Relaxed structures: CsRb2YI6

In CsRb2YI6, one I atom in 18 (site 1 of 2) was replaced by Se, Br or Te. All runs used one cell of 30 atoms, in which the atoms and the lattice relaxed.

CsRb2YI6 (R3), relaxed in PBEsol:
{"group": "R3", "cell": {"a": 8.899, "c": 22.703}, "sites": [["Cs", "3a", 0, 0, 0.0007], ["I", "9b", 0.0337, 0.4052, 0.2302], ["I", "9b", 0.0698, 0.6751, 0.076], ["Rb", "3a", 0, 0, 0.2843], ["Rb", "3a", 0, 0, 0.798], ["Y", "3a", 0, 0, 0.4905]]}

CsRb2YI6 (R3), relaxed in HSE06:
{"group": "R3", "cell": {"a": 9.033, "c": 23.41}, "sites": [["Cs", "3a", 0, 0, 0.0002], ["I", "9b", 0.0349, 0.2971, 0.5617], ["I", "9b", 0.0716, 0.6771, 0.0775], ["Rb", "3a", 0, 0, 0.2859], ["Rb", "3a", 0, 0, 0.798], ["Y", "3a", 0, 0, 0.4902]]}

Se substituting for I (site 1 of 2) in CsRb2YI6 (R3), 1 in 18, spin-polarized, relaxed in r2SCAN:
30
Lattice="-8.862 0.0257 0.1405 4.4535 -7.8936 -0.0646 -0.3712 -0.0182 22.6879" pbc="T T T"
I -3.44 -4.928 2.075
I -6.813 -2.425 2.14
I -2.958 -0.678 2.103
Rb 0.056 -5.343 3.17
Y -4.347 -2.681 3.958
I -1.851 -3.204 5.56
I -5.196 -0.297 5.643
I -6.006 -4.554 5.665
Rb -4.415 -7.832 6.1
Cs 0.307 -5.569 8.215
Se -2.035 -0.402 8.886
I 0.775 -2.003 9.062
I -3.277 -5.644 9.208
Rb -4.495 -2.392 10.18
Y 4.154 -7.689 10.851
I 2.668 -5.291 12.02
I -6.527 -0.111 12.621
I -1.713 -1.758 12.833
Rb -0.46 -5.078 13.993
Cs -4.85 -2.627 14.932
I 0.687 -7.402 16.723
I -2.854 -5.146 16.887
I 0.943 -3.215 16.88
Rb -0.423 -0.079 18.066
Y -0.379 -5.307 18.665
I -1.782 -7.434 20.34
I 2.168 -5.596 20.31
I -1.399 -3.009 20.398
Rb -4.813 -2.69 21.899
Cs -9.191 -0.048 22.808

Se substituting for I (site 1 of 2) in CsRb2YI6 (R3), 1 in 18, spin-polarized, relaxed in PBEsol:
30
Lattice="-8.7234 0.0256 0.1582 4.3842 -7.7877 -0.0699 -0.4192 -0.0287 22.1553" pbc="T T T"
Cs -8.68 -0.041 0.165
I -3.388 -4.874 2.07
I -6.701 -2.401 2.137
I -2.905 -0.673 2.097
Rb 0.063 -5.276 3.145
Y -4.266 -2.652 3.938
I -1.804 -3.189 5.505
I -5.923 -4.472 5.635
I -5.086 -0.294 5.606
Rb -4.337 -7.714 5.907
Cs 0.336 -5.52 8.126
Se -1.974 -0.43 8.597
I 0.709 -1.974 8.818
I -3.216 -5.57 8.98
Rb -4.419 -2.346 9.844
Y 4.044 -7.557 10.578
I 2.545 -5.158 11.637
I -6.433 -0.148 12.285
I -1.746 -1.67 12.564
Rb -0.526 -5.006 13.626
Cs -4.837 -2.603 14.57
I 0.604 -7.315 16.294
I -2.877 -5.093 16.472
I 0.875 -3.194 16.464
Rb -0.482 -0.099 17.611
Y -0.435 -5.256 18.229
I 2.085 -5.561 19.842
I -1.83 -7.352 19.88
I -1.423 -2.971 19.93
Rb -4.793 -2.678 21.412

Br substituting for I (site 1 of 2) in CsRb2YI6 (R3), 1 in 18, relaxed in r2SCAN:
30
Lattice="-8.9766 -0.0032 0.0318 4.4855 -7.8039 -0.0437 -0.083 0.0838 22.9353" pbc="T T T"
Cs -0.006 -0.021 0.006
I -3.385 -4.789 1.837
I -6.91 -2.516 1.874
I -3.162 -0.602 1.898
Rb -0.01 -5.249 3.088
Y -4.484 -2.657 3.726
I -6.048 -4.678 5.374
I -1.994 -3.052 5.432
I -5.448 -0.327 5.435
Rb -0.058 -0.077 6.443
Cs 0.113 -5.35 7.892
I -3.377 -5.641 9.181
I 1.142 -2.07 9.34
Br -2.262 0 9.353
Rb -4.408 -2.415 10.496
Y 4.402 -7.694 11.048
I -5.651 -5.335 12.696
I -6.479 -0.076 12.773
I -1.531 -1.9 12.883
Rb -0.075 -5.071 14.154
Cs -4.605 -2.499 15.166
I 1.019 -7.26 16.999
I -2.524 -5.008 17.017
I 1.207 -3.055 17.036
Rb 4.391 -7.715 18.254
Y -0.099 -5.12 18.864
I -1.586 -7.178 20.549
I 2.43 -5.399 20.541
I -1.121 -2.802 20.56
Rb -4.582 -2.529 21.907

Br substituting for I (site 1 of 2) in CsRb2YI6 (R3), 1 in 18, relaxed in PBEsol:
30
Lattice="-8.8442 -0.0056 0.0319 4.4172 -7.6802 -0.0447 -0.083 0.0866 22.6314" pbc="T T T"
Cs -0.004 -0.019 0.009
I -3.33 -4.71 1.793
I -6.804 -2.482 1.825
I -3.12 -0.586 1.847
Rb -0.008 -5.159 3.026
Y -4.416 -2.61 3.663
I -5.963 -4.605 5.293
I -1.955 -3.004 5.346
I -5.374 -0.303 5.342
Rb -0.053 -0.069 6.393
Cs 0.105 -5.255 7.75
I -3.305 -5.556 9.08
I 1.108 -2.051 9.233
Br -2.244 0.023 9.238
Rb -4.35 -2.377 10.372
Y 4.328 -7.571 10.924
I -5.547 -5.233 12.551
I -6.389 -0.113 12.628
I -1.537 -1.864 12.733
Rb -0.078 -5 13.966
Cs -4.538 -2.462 14.987
I 0.999 -7.152 16.772
I -2.486 -4.928 16.786
I 1.186 -3.01 16.799
Rb 4.326 -7.592 17.998
Y -0.099 -5.039 18.618
I -1.587 -7.061 20.277
I 2.403 -5.329 20.266
I -1.091 -2.738 20.286
Rb -4.512 -2.487 21.606

Br substituting for I (site 1 of 2) in CsRb2YI6 (R3), 1 in 18, relaxed in HSE06:
30
Lattice="-8.981 -0.0006 0.0304 4.49 -7.8091 -0.0411 -0.0781 0.0773 23.2993" pbc="T T T"
Cs -0.005 -0.02 0.006
I -3.393 -4.781 1.873
I -6.903 -2.51 1.91
I -3.171 -0.608 1.925
Rb -0.008 -5.249 3.123
Y -4.485 -2.652 3.759
I -6.026 -4.688 5.406
I -1.99 -3.014 5.453
I -5.462 -0.333 5.465
Rb -0.043 -0.067 6.611
Cs 0.118 -5.34 7.97
I -3.34 -5.667 9.393
Br 2.221 -7.77 9.516
I 1.118 -2.076 9.526
Rb -4.417 -2.424 10.68
Y 4.402 -7.707 11.25
I -5.639 -5.354 12.902
I -6.496 -0.096 12.969
I -1.531 -1.919 13.059
Rb -0.073 -5.093 14.408
Cs -4.599 -2.504 15.428
I 1.015 -7.264 17.296
I -2.506 -5.009 17.313
I 1.212 -3.08 17.326
Rb 4.401 -7.728 18.537
Y -0.093 -5.128 19.163
I -1.576 -7.187 20.84
I 2.433 -5.406 20.835
I -1.117 -2.813 20.851
Rb -4.579 -2.536 22.272

Te substituting for I (site 1 of 2) in CsRb2YI6 (R3), 1 in 18, spin-polarized, relaxed in r2SCAN:
30
Lattice="-8.9557 -0.0145 0.0683 4.4655 -7.8296 0.0057 -0.1823 -0.1181 23.2544" pbc="T T T"
I -6.84 -2.561 1.842
I -3.133 -0.586 1.824
I -3.315 -4.797 1.872
Rb 0.072 -5.232 3.085
Y -4.417 -2.622 3.698
I -5.452 -0.263 5.322
I -1.891 -2.887 5.377
I -5.949 -4.592 5.454
Rb -4.416 -7.737 6.637
Cs -0.002 -5.328 7.761
Te -2.36 -0.186 9.382
I 0.81 -2.147 9.5
I -3.145 -5.812 9.763
Rb -4.644 -2.64 10.823
Y 4.305 -7.826 11.453
I -5.906 -5.482 12.953
I -1.639 -2.021 13.222
I -6.579 -0.385 13.184
Rb -0.294 -5.267 14.457
Cs -4.679 -2.748 15.517
I 0.925 -7.469 17.283
I 1.092 -3.295 17.331
I -2.645 -5.256 17.389
Rb -0.188 -0.149 18.575
Y -0.18 -5.359 19.183
I 2.357 -5.64 20.848
I -1.643 -7.431 20.877
I -1.171 -3.03 20.885
Rb -4.631 -2.769 22.203
Cs -9.081 -0.142 23.298

Te substituting for I (site 1 of 2) in CsRb2YI6 (R3), 1 in 18, spin-polarized, relaxed in PBEsol:
30
Lattice="-8.8007 -0.022 0.1221 4.3811 -7.7514 -0.0393 -0.3231 -0.0659 22.7128" pbc="T T T"
Cs -8.733 -0.031 0.136
I -3.261 -4.754 1.843
I -6.713 -2.567 1.82
I -3.078 -0.593 1.807
Rb 0.083 -5.189 3.008
Y -4.328 -2.608 3.668
I -1.829 -2.925 5.297
I -5.312 -0.255 5.269
I -5.882 -4.502 5.424
Rb -4.36 -7.655 6.388
Cs 0.012 -5.327 7.679
Te -2.276 -0.338 9.029
I 0.628 -2.087 9.273
I -3.183 -5.732 9.522
Rb -4.609 -2.57 10.532
Y 4.081 -7.651 11.159
I -5.948 -5.31 12.631
I -6.547 -0.391 12.865
I -1.755 -1.865 12.991
Rb -0.456 -5.168 14.061
Cs -4.739 -2.665 15.22
I 0.777 -7.334 16.839
I 0.903 -3.222 16.878
I -2.749 -5.194 16.965
Rb -0.305 -0.119 18.147
Y -0.31 -5.263 18.734
I 2.214 -5.551 20.342
I -1.753 -7.29 20.431
I -1.249 -2.95 20.424
Rb -4.676 -2.698 21.692

Te substituting for I (site 1 of 2) in CsRb2YI6 (R3), 1 in 18, spin-polarized, relaxed in HSE06:
30
Lattice="-8.9943 -0.0165 0.0383 4.4831 -7.8078 0.0229 -0.1024 -0.1226 23.6257" pbc="T T T"
I -6.864 -2.547 1.838
I -3.183 -0.568 1.835
I -3.339 -4.754 1.88
Rb 0.044 -5.189 3.111
Y -4.459 -2.599 3.707
I -5.538 -0.259 5.326
I -5.969 -4.603 5.436
I -1.943 -2.827 5.401
Rb -4.453 -7.703 6.836
Cs -0.023 -5.299 7.813
I 0.849 -2.174 9.679
Te -2.377 -0.056 9.67
I -3.094 -5.844 9.94
Rb -4.613 -2.655 10.983
Y 4.407 -7.854 11.667
I -5.827 -5.516 13.152
I -1.554 -2.083 13.387
I -6.537 -0.406 13.355
Rb -0.178 -5.294 14.735
Cs -4.611 -2.755 15.759
I 0.996 -7.478 17.622
I 1.194 -3.314 17.642
I -2.542 -5.237 17.674
Rb -0.103 -0.144 18.865
Y -0.103 -5.35 19.498
I -1.591 -7.404 21.182
I 2.422 -5.627 21.171
I -1.109 -3.019 21.176
Rb -4.578 -2.756 22.542
Cs -9.061 -0.142 23.65
